Crystal record: MgZr3Pt2PdAl2 (Amm2)

The starting structure is a calculated one from the Open Quantum Materials Database.

r2SCAN: meta-GGA DFT (our DFT code), gave the structure
HSE06: hybrid DFT (our DFT code), relaxed for itself
PBEsol: plane-wave DFT (our DFT code), relaxed for itself
PET-OMat-S: machine-learned potential, relaxed for itself

Computing times, on virtual CPUs of a shared AMD EPYC server
Method | k-points | One run
r2SCAN (our DFT code) | 9×5×5 | 90 s on 1 CPU
r2SCAN (VASP) | 9×5×5 | not given
PBEsol (our DFT code) | 9×5×5 | 55 s on 1 CPU
r2SCAN+SOC (our DFT code) | 9×5×5 | 3.5 min on 4 CPUs
TM (VASP) | 9×5×5 | not given
HSE06 (our DFT code) | 9×5×5 | 63 s on 6 CPUs
HSEsol (our DFT code) | 9×5×5 | 65 s on 6 CPUs
PET-OMat-S | n/a | under 1 s on 1 CPU
One run is the wall time to compute the 9-atom cell from scratch, at fixed geometry with those k-points, plus any analysis of its bands, orbitals and charges, which differs between methods.

HSE06 tends to make a metal's bands too wide and its moments too large, so a GGA is often nearer to measurement. The density of states is a broadened average over interpolated bands, and can be 20% or more from the value at the Fermi level itself.

The crystal is orthorhombic (Amm2). Its primitive cell in extended XYZ format, in Å:
9
Lattice="3.5407 0 0 0 6.3126 3.6413 0 -6.3126 3.6413" pbc="T T T"
Mg 0 0 7.268
Al 0 1.634 4.508
Al 0 -1.634 4.508
Zr 1.77 0 2.487
Zr 1.77 -3.731 3.282
Zr 1.77 3.731 3.282
Pd 1.77 0 5.323
Pt 0 2.128 1.817
Pt 0 -2.128 1.817

Formation energy (eV/atom): r2SCAN gives −0.935, HSE06 gives −1.003, PBEsol gives −0.868, PET-OMat-S gives −0.873
Volume per atom (Å³): r2SCAN gives 18.09, HSE06 gives 17.98, PBEsol gives 17.74, PET-OMat-S gives 18.32
Bulk modulus (GPa): PBEsol gives 146, PET-OMat-S gives 129
Density of states at E_F (states/eV per atom): r2SCAN gives 0.46, HSE06 gives 0.33, PBEsol gives 0.51
Shear modulus (GPa): PBEsol gives 58, PET-OMat-S gives 53
Debye temperature from elasticity (K): PBEsol gives 329, PET-OMat-S gives 316
Highest phonon at Γ (cm⁻¹): PBEsol gives 322, PET-OMat-S gives 309

It has no band gap in r2SCAN. It has none in HSE06 or HSEsol either. The force field EAM has no result, as it relaxes the crystal to another structure.

At 0 K, PBEsol finds no imaginary vibration at the zone centre.